Relaxed structures: HfWN

Shear strain was applied to HfWN between [100] and [001]. The strain is the decrease of the right angle between them, in hundredths of a radian. Indices refer to the conventional cell of the ordered crystal (Cm). On the hexagonal axes of the simpler crystal in which Hf and W aren't told apart, [001] is of the type <0001> and [100] is of the type <11-20>. Only the atoms relaxed in the strained cells.

HfWN (Cm), +1.12% shear strain between [100] and [001], relaxed in PBE (VASP):
{"group": "Cm", "cell": {"a": 5.337, "b": 9.218, "c": 4.985, "beta": 90.62}, "sites": [["Hf", "2a", 0.1555, 0.5, 0.235], ["Hf", "4b", 0.338, 0.3288, 0.756], ["N", "2a", 0.0086, 0, 0.0094], ["N", "4b", 0.4977, 0.1653, 0.4937], ["W", "2a", 0.3262, 0, 0.7536], ["W", "4b", 0.1691, 0.1618, 0.2513]]}

HfWN (Cm), +2.25% shear strain between [100] and [001], relaxed in PBE (VASP):
{"group": "Cm", "cell": {"a": 5.337, "b": 9.218, "c": 4.985, "beta": 91.26}, "sites": [["Hf", "2a", 0.1553, 0.5, 0.2343], ["Hf", "4b", 0.3387, 0.3285, 0.7558], ["N", "2a", 0.0083, 0, 0.009], ["N", "4b", 0.4981, 0.1651, 0.4938], ["W", "2a", 0.3259, 0, 0.7541], ["W", "4b", 0.1685, 0.1619, 0.2516]]}

HfWN (Cm), +3.38% shear strain between [100] and [001], relaxed in PBE (VASP):
{"group": "Cm", "cell": {"a": 5.338, "b": 9.218, "c": 4.986, "beta": 91.91}, "sites": [["Hf", "2a", 0.1551, 0.5, 0.2337], ["Hf", "4b", 0.3393, 0.3282, 0.7556], ["N", "2a", 0.008, 0, 0.0086], ["N", "4b", 0.4985, 0.1648, 0.4939], ["W", "2a", 0.3254, 0, 0.7545], ["W", "4b", 0.1679, 0.162, 0.252]]}
